Relaxed structures: BaLi2Si

In BaLi2Si, every Li atom was replaced by Zn or Ag. Each began in the structure of BaLi2Si, and the atoms and the lattice relaxed within its symmetry.

BaLi2Si (P63/mmc), relaxed in r2SCAN (VASP):
{"group": "P6_3/mmc", "cell": {"a": 4.558, "c": 10.864}, "sites": [["Ba", "2c", "1/3", "2/3", 0.25], ["Li", "4f", "1/3", "2/3", 0.5321], ["Si", "2a", 0, 0, 0]]}

BaLi2Si (P63/mmc), relaxed in PBEsol (GPAW):
{"group": "P6_3/mmc", "cell": {"a": 4.532, "c": 10.758}, "sites": [["Ba", "2c", "1/3", "2/3", 0.25], ["Li", "4f", "1/3", "2/3", 0.5371], ["Si", "2a", 0, 0, 0]]}

BaAg2Si (P63/mmc), relaxed in PBEsol (GPAW):
{"group": "P6_3/mmc", "cell": {"a": 4.483, "c": 11.288}, "sites": [["Ag", "4f", "1/3", "2/3", 0.5462], ["Ba", "2c", "1/3", "2/3", 0.25], ["Si", "2a", 0, 0, 0]]}

BaZn2Si (P63/mmc), held on the lattice of BaLi2Si, relaxed in r2SCAN (VASP):
{"group": "P6_3/mmc", "cell": {"a": 4.558, "c": 10.871}, "sites": [["Ba", "2c", "1/3", "2/3", 0.25], ["Si", "2a", 0, 0, 0], ["Zn", "4f", "1/3", "2/3", 0.565]]}

BaZn2Si (P63/mmc), held on the lattice of BaLi2Si, relaxed in PBEsol (GPAW):
{"group": "P6_3/mmc", "cell": {"a": 4.532, "c": 10.758}, "sites": [["Ba", "2c", "1/3", "2/3", 0.25], ["Si", "2a", 0, 0, 0], ["Zn", "4f", "1/3", "2/3", 0.5641]]}
